Crystal record: Pb5S4Se (I-4m2)

This crystal was derived from Cd5S4Se (I-4m2; itself made from CdS by substitution) by replacing Cd by Pb.

We optimised the atoms and lattice with plane-wave PBEsol in Quantum ESPRESSO, keeping the symmetry. We then ran the hybrid B3LYP (VASP) and SCAN (VASP) on the result.

Computing times, on virtual CPUs of a shared server
Method | k-points | One run
PBEsol (Quantum ESPRESSO) | 6×6×6 | 4.7 min on 8 CPUs
SCAN (VASP) | 6×6×6 | not given
B3LYP (VASP) | 3×3×3 | not given
One run is the wall time to compute the 10-atom cell from scratch, at fixed geometry with those k-points, plus any analysis of its bands, orbitals and charges, which differs between methods.

A machine-learned potential finds that this structure, once disturbed, distorts and gains at least 159 meV per atom. The B3LYP k-mesh misses a band edge, which was reached by a step of 0.41 eV along the PBEsol bands. Spin-orbit coupling is left out of the properties listed below, though the crystal holds Pb. The formation energy's elemental references include the S8 molecule.

Band gap (eV): PBEsol gives 0.54, B3LYP gives 1.54, SCAN gives 0.72
Formation energy (eV/atom): PBEsol gives −0.296
Volume per atom (Å³): PBEsol gives 35.65

In PBEsol the gap is nearly direct; the valence edge is mainly S p; the conduction edge is mainly Pb p. The machine-learned potential PET-MAD-S 1.6 has no result, as it relaxes the crystal to another structure.

The crystal is tetragonal (I-4m2). Its primitive cell in POSCAR format:
Pb5S4Se
1.0
0 -4.6627 0
-4.6627 0 0
2.3314 -2.3314 -16.3986
S Se Pb
4 1 5
Direct
0.6469 0.8531 0.7062
0.049 0.451 0.9021
0.451 0.049 0.0979
0.8531 0.6469 0.2938
0.25 0.25 0.5
0.9021 0.0979 0.1958
0.3043 0.6957 0.3914
0.6957 0.3043 0.6086
0.0979 0.9021 0.8042
0.5 0.5 0